Relaxed structures: HgAl2S4

In HgAl2S4, one Al atom in 16 (site 2 of 2) was replaced by Zn or Ge. All runs used one cell of 56 atoms, in which the atoms and the lattice relaxed.

HgAl2S4 (I-4), relaxed in r2SCAN+D3(BJ)-ATM:
{"group": "I-4", "cell": {"a": 5.544, "c": 10.191}, "sites": [["Al", "2b", 0, 0, 0.5], ["Al", "2d", 0, 0.5, 0.75], ["Hg", "2a", 0, 0, 0], ["S", "8g", 0.2224, 0.7689, 0.6362]]}

Zn substituting for Al (site 2 of 2) in HgAl2S4 (I-4), 1 in 16, spin-polarized, relaxed in r2SCAN:
{"group": "I-4", "cell": {"a": 11.136, "c": 20.581}, "sites": [["Al", "2c", 0, 0.5, 0.25], ["Al", "4e", 0, 0, 0.2499], ["Al", "8g", 0.0006, 0.75, 0.1246], ["Al", "8g", 0.0015, 0.2488, 0.6241], ["Al", "8g", 0.2491, 0.7494, 0.5001], ["Hg", "8g", 0, 0.7499, 0.3746], ["Hg", "8g", 0.0027, 0.7481, 0.8746], ["S", "8g", 0.1095, 0.8664, 0.6924], ["S", "8g", 0.1096, 0.3662, 0.1924], ["S", "8g", 0.1107, 0.8676, 0.1919], ["S", "8g", 0.1119, 0.3637, 0.6907], ["S", "8g", 0.1156, 0.1404, 0.0569], ["S", "8g", 0.1163, 0.6396, 0.5577], ["S", "8g", 0.1167, 0.1373, 0.5562], ["S", "8g", 0.1173, 0.6398, 0.0573], ["Zn", "2d", 0, 0.5, 0.75]]}

Zn substituting for Al (site 2 of 2) in HgAl2S4 (I-4), 1 in 16, spin-polarized, relaxed in PBEsol:
{"group": "I-4", "cell": {"a": 10.978, "c": 20.529}, "sites": [["Al", "2b", 0, 0, 0.5], ["Al", "4f", 0, 0.5, 0.0001], ["Al", "8g", 0.0008, 0.2501, 0.3747], ["Al", "8g", 0.0018, 0.7494, 0.8745], ["Al", "8g", 0.2492, 0.2494, 0.7501], ["Hg", "8g", 0.0002, 0.2503, 0.6247], ["Hg", "8g", 0.0035, 0.2479, 0.1246], ["S", "8g", 0.1133, 0.6362, 0.3058], ["S", "8g", 0.1137, 0.3641, 0.9435], ["S", "8g", 0.1138, 0.864, 0.4435], ["S", "8g", 0.1142, 0.1354, 0.8068], ["S", "8g", 0.1143, 0.6338, 0.8052], ["S", "8g", 0.115, 0.1357, 0.3063], ["S", "8g", 0.115, 0.3655, 0.443], ["S", "8g", 0.1158, 0.8615, 0.9425], ["Zn", "2a", 0, 0, 0]]}

Zn substituting for Al (site 2 of 2) in HgAl2S4 (I-4), 1 in 16, spin-polarized, relaxed in r2SCAN+D3(BJ)-ATM:
{"group": "I-4", "cell": {"a": 11.062, "c": 20.491}, "sites": [["Al", "2b", 0, 0, 0.5], ["Al", "4f", 0, 0.5, 0.0002], ["Al", "8g", 0.0007, 0.25, 0.3746], ["Al", "8g", 0.0017, 0.7489, 0.8742], ["Al", "8g", 0.249, 0.2495, 0.7501], ["Hg", "8g", 0.0001, 0.25, 0.6246], ["Hg", "8g", 0.0027, 0.2481, 0.1247], ["S", "8g", 0.1107, 0.3653, 0.9429], ["S", "8g", 0.1108, 0.8652, 0.4429], ["S", "8g", 0.112, 0.3665, 0.4424], ["S", "8g", 0.1133, 0.8625, 0.9414], ["S", "8g", 0.1146, 0.6392, 0.3064], ["S", "8g", 0.1152, 0.1384, 0.8073], ["S", "8g", 0.1156, 0.6362, 0.8058], ["S", "8g", 0.1163, 0.1386, 0.3068], ["Zn", "2a", 0, 0, 0]]}

Ge substituting for Al (site 2 of 2) in HgAl2S4 (I-4), 1 in 16, spin-polarized, relaxed in r2SCAN:
{"group": "I-4", "cell": {"a": 11.159, "c": 20.557}, "sites": [["Al", "2c", 0, 0.5, 0.25], ["Al", "4e", 0, 0, 0.2497], ["Al", "8g", 0.0003, 0.7498, 0.1245], ["Al", "8g", 0.0022, 0.2468, 0.6238], ["Al", "8g", 0.2485, 0.7495, 0.5006], ["Ge", "2d", 0, 0.5, 0.75], ["Hg", "8g", 0.0003, 0.7497, 0.3746], ["Hg", "8g", 0.0006, 0.7506, 0.8762], ["S", "8g", 0.1091, 0.867, 0.6922], ["S", "8g", 0.1095, 0.3664, 0.1925], ["S", "8g", 0.1098, 0.8672, 0.1918], ["S", "8g", 0.1151, 0.6399, 0.5582], ["S", "8g", 0.1159, 0.1414, 0.0564], ["S", "8g", 0.1172, 0.1368, 0.5557], ["S", "8g", 0.1176, 0.6402, 0.0574], ["S", "8g", 0.1185, 0.3577, 0.6905]]}

Ge substituting for Al (site 2 of 2) in HgAl2S4 (I-4), 1 in 16, spin-polarized, relaxed in PBEsol:
{"group": "I-4", "cell": {"a": 11.012, "c": 20.516}, "sites": [["Al", "2b", 0, 0, 0.5], ["Al", "4f", 0, 0.5, 0.0002], ["Al", "8g", 0.0003, 0.2499, 0.3746], ["Al", "8g", 0.002, 0.7468, 0.8738], ["Al", "8g", 0.2487, 0.2495, 0.7506], ["Ge", "2a", 0, 0, 0], ["Hg", "8g", 0.0003, 0.2496, 0.6247], ["Hg", "8g", 0.0007, 0.2508, 0.1263], ["S", "8g", 0.1129, 0.3648, 0.9432], ["S", "8g", 0.1131, 0.1361, 0.8071], ["S", "8g", 0.1134, 0.8643, 0.4435], ["S", "8g", 0.1136, 0.6375, 0.3054], ["S", "8g", 0.1138, 0.3652, 0.4429], ["S", "8g", 0.1151, 0.6331, 0.8047], ["S", "8g", 0.1153, 0.1364, 0.3064], ["S", "8g", 0.1212, 0.8567, 0.9416]]}

Ge substituting for Al (site 2 of 2) in HgAl2S4 (I-4), 1 in 16, spin-polarized, relaxed in r2SCAN+D3(BJ)-ATM:
{"group": "I-4", "cell": {"a": 11.086, "c": 20.471}, "sites": [["Al", "2c", 0, 0.5, 0.25], ["Al", "4e", 0, 0, 0.2497], ["Al", "8g", 0.0002, 0.7499, 0.1245], ["Al", "8g", 0.0023, 0.2468, 0.6238], ["Al", "8g", 0.2485, 0.7495, 0.5006], ["Ge", "2d", 0, 0.5, 0.75], ["Hg", "8g", 0.0005, 0.7496, 0.3746], ["Hg", "8g", 0.0007, 0.7502, 0.8761], ["S", "8g", 0.1102, 0.866, 0.6926], ["S", "8g", 0.1106, 0.3654, 0.193], ["S", "8g", 0.1109, 0.8663, 0.1922], ["S", "8g", 0.114, 0.6387, 0.5577], ["S", "8g", 0.1151, 0.1402, 0.056], ["S", "8g", 0.116, 0.1355, 0.5551], ["S", "8g", 0.1165, 0.639, 0.057], ["S", "8g", 0.1198, 0.3563, 0.6912]]}
